Relaxed structures: InAlO3

One point defect at a time was put into InAlO3: O vacancy; Al vacancy; In vacancy. The perfect cell has 40 atoms. Its lattice was held, and the atoms relaxed.

A neutral O vacancy in InAlO3 (R3c), 40-atom cell, relaxed in PBEsol (VASP):
39
Lattice="0 5.9472 4.4457 -5.1504 -2.9736 4.4457 5.1504 -2.9736 4.4457" pbc="T T T"
In -0.057 0.001 1.718
O 0.572 -1.431 3.402
O -1.491 0.272 3.421
O 1.019 1.211 3.416
In -2.568 -1.466 3.876
In 0.006 2.98 3.946
In 2.614 -1.508 3.967
Al 0.027 -0.007 4.667
O -3.171 -2.89 5.629
O -1.062 -1.274 5.596
O 1.603 -0.312 5.647
O -0.517 1.535 5.631
O 1.568 3.218 5.604
O 2.062 -2.933 5.663
O 4.102 -1.202 5.655
O -3.491 -0.285 5.678
O -0.975 4.131 5.666
In 0.036 -2.981 6.199
In -2.56 1.531 6.154
In 2.584 1.471 6.212
Al -2.586 -1.572 6.812
Al 2.552 -1.466 6.928
Al 0.03 2.963 6.913
O 0.538 -4.416 7.897
O -1.527 -2.707 7.861
O 0.975 -1.781 7.896
O 3.116 0.033 7.899
O -4.01 1.696 7.874
O 1.057 1.718 7.87
O 3.59 2.647 7.9
O -1.59 2.654 7.887
In -0.343 -0.007 8.183
Al 0.025 -2.935 9.142
Al 2.526 1.445 9.125
Al -2.582 1.584 9.21
O -0.533 -1.45 10.133
O 1.508 0.27 10.138
O -1.023 1.221 10.155
Al 0.013 -0.005 11.305

A neutral Al vacancy in InAlO3 (R3c), 40-atom cell, spin-polarized, relaxed in PBEsol (VASP):
{"group": "R3", "cell": {"a": 10.301, "c": 13.337}, "sites": [["Al", "3a", 0, 0, 0.1474], ["Al", "9b", 0.0015, 0.5012, 0.6503], ["Al", "9b", 0.005, 0.5039, 0.1486], ["In", "3a", 0, 0, 0.3685], ["In", "3a", 0, 0, 0.8479], ["In", "9b", 0.002, 0.4998, 0.8718], ["In", "9b", 0.0047, 0.5024, 0.3695], ["O", "9b", 0.0312, 0.3604, 0.5803], ["O", "9b", 0.0326, 0.1729, 0.0778], ["O", "9b", 0.0339, 0.6731, 0.0738], ["O", "9b", 0.0366, 0.8449, 0.5756], ["O", "9b", 0.1396, 0.6695, 0.5752], ["O", "9b", 0.1428, 0.4681, 0.0792], ["O", "9b", 0.1617, 0.1315, 0.2432], ["O", "9b", 0.1767, 0.0304, 0.7503]]}

A neutral In vacancy in InAlO3 (R3c), 40-atom cell, spin-polarized, relaxed in PBEsol (VASP):
{"group": "R3", "cell": {"a": 10.301, "c": 13.337}, "sites": [["Al", "3a", 0, 0, 0.1485], ["Al", "3a", 0, 0, 0.6616], ["Al", "9b", 0.0005, 0.5007, 0.6493], ["Al", "9b", 0.168, 0.3407, 0.4825], ["In", "3a", 0, 0, 0.3718], ["In", "9b", 0.1662, 0.3352, 0.7056], ["In", "9b", 0.1676, 0.8319, 0.2048], ["O", "9b", 0.0332, 0.6711, 0.0777], ["O", "9b", 0.0334, 0.365, 0.5748], ["O", "9b", 0.0358, 0.866, 0.5752], ["O", "9b", 0.0366, 0.1735, 0.077], ["O", "9b", 0.1234, 0.6768, 0.5782], ["O", "9b", 0.1382, 0.4656, 0.0771], ["O", "9b", 0.1598, 0.133, 0.2439], ["O", "9b", 0.1678, 0.0314, 0.7367]]}
